Trigonal Ag6Ni6MnO14 from first principles

The starting structure is that of Na6Ni7O14 (R-3), with the Ni on one of its sites replaced by Mn, and Na replaced by Ag.

VASP relaxed the atoms and the lattice in PBE+U, with PBE PAW potentials (O, Mn_pv, Ni_pv, Ag), a 520 eV cutoff, Gaussian smearing of 0.05 eV, U = 3.9 eV on Mn d, U = 6.2 eV on Ni d and 4×4×4 k-points along the computed cell's own vectors. r2SCAN was run once at that geometry, with no U, from the same starting spins. The spins are collinear and spin–orbit coupling is left out, so no moment has an orbital part. An atom's moment is the part within a sphere round it, so the atoms' moments needn't add up to the cell's. In a test, such moments on V to Ni lay typically 0.2 to 0.4 μB from measured ordered moments. In a test, a search of spin orders like the one below ended with antiparallel spins for three in four known antiferromagnets, and with parallel ones for seven in eight ferromagnets.

Computing times, on virtual CPUs of a shared Intel Xeon server
Method | k-points | Work | Runs | Total CPU time
PBE+U (VASP) | 4×4×4 | 1 cell of 27 atoms, relaxed | 10 | 15 h
r2SCAN (VASP) | 4×4×4 | 1 cell of 27 atoms, fixed geometry | 1 | 92 min
A total includes any relaxation, mostly from another method's geometry, and further runs for band edges, spin states, other properties or references, whose cells and meshes can differ.

A machine-learned potential finds that the relaxed structure, once disturbed, distorts and gains about 23 meV per atom or more. In a metal, r2SCAN tends to overstate moments. The PBE+U formation energy is against the pure elements, each relaxed by the same method but with no U on Mn or Ni. It includes the fitted corrections of Wang et al. (2021) that the Materials Project uses: −0.687 eV for each O, −1.668 eV for each Mn and −2.541 eV for each Ni. In a test on known compounds, such values lay typically 0.05 eV per atom from measured enthalpies, and over 0.18 in one case of ten. It doesn't show whether the crystal is stable against other compounds.

The crystal is trigonal (R-3). Its 27-atom cell in POSCAR format:
Ag6Ni6MnO14
1.0
3.9681 2.291 5.566
-3.9681 2.291 5.566
0 -4.5819 5.566
O Mn Ni Ag
14 1 6 6
Direct
0.0915 0.9437 0.6531
0.0563 0.3469 0.9085
0.3881 0.5081 0.7919
0.2081 0.6119 0.4919
0.7647 0.7647 0.7647
0.4919 0.2081 0.6119
0.5081 0.7919 0.3881
0.3469 0.9085 0.0563
0.6531 0.0915 0.9437
0.2353 0.2353 0.2353
0.6119 0.4919 0.2081
0.7919 0.3881 0.5081
0.9437 0.6531 0.0915
0.9085 0.0563 0.3469
0.5 0.5 0.5
0.0706 0.6457 0.7882
0.3543 0.2118 0.9294
0.2118 0.9294 0.3543
0.7882 0.0706 0.6457
0.6457 0.7882 0.0706
0.9294 0.3543 0.2118
0.1401 0.2713 0.5854
0.4146 0.8599 0.7287
0.2713 0.5854 0.1401
0.7287 0.4146 0.8599
0.5854 0.1401 0.2713
0.8599 0.7287 0.4146

Spin moments in μB, in the same order of atoms:
PBE+U: −0.23 −0.23 −0.15 −0.15 −0.18 −0.15 −0.15 −0.23 −0.23 −0.18 −0.15 −0.15 −0.23 −0.23 3.34 1.59 1.59 1.59 1.59 1.59 1.59 −0.18 −0.18 −0.18 −0.18 −0.18 −0.18
r2SCAN: −0.10 −0.10 −0.03 −0.03 0.00 −0.03 −0.03 −0.10 −0.10 0.00 −0.03 −0.03 −0.10 −0.10 3.07 1.18 1.18 1.18 1.18 1.18 1.18 −0.10 −0.10 −0.10 −0.10 −0.10 −0.10

Property | Method and value
Net spin moment of the 27-atom cell | PBE+U gives 9.00 μB, r2SCAN gives 9.01 μB
Formation energy | PBE+U gives −0.852 eV/atom
Volume | PBE+U gives 11.24 Å³ per atom

In PBE+U the state given has parallel spins, and no gap or one of under 0.1 eV. Its spins started with sizes of 5 μB on Mn and 3 μB on Ni. The crystal was first relaxed from a start with parallel spins, and two other patterns of signs were then tried at that geometry. The first state is the one given. The nearest other had antiparallel spins that don't cancel, with a net moment of 2.88 μB for this cell, and lay 71 meV per atom of Mn or Ni above it. An order that wasn't tried may lie lower. The relaxation kept the symmetry of the atoms and their starting spins. Any distortions of under 0.02 Å were then averaged out.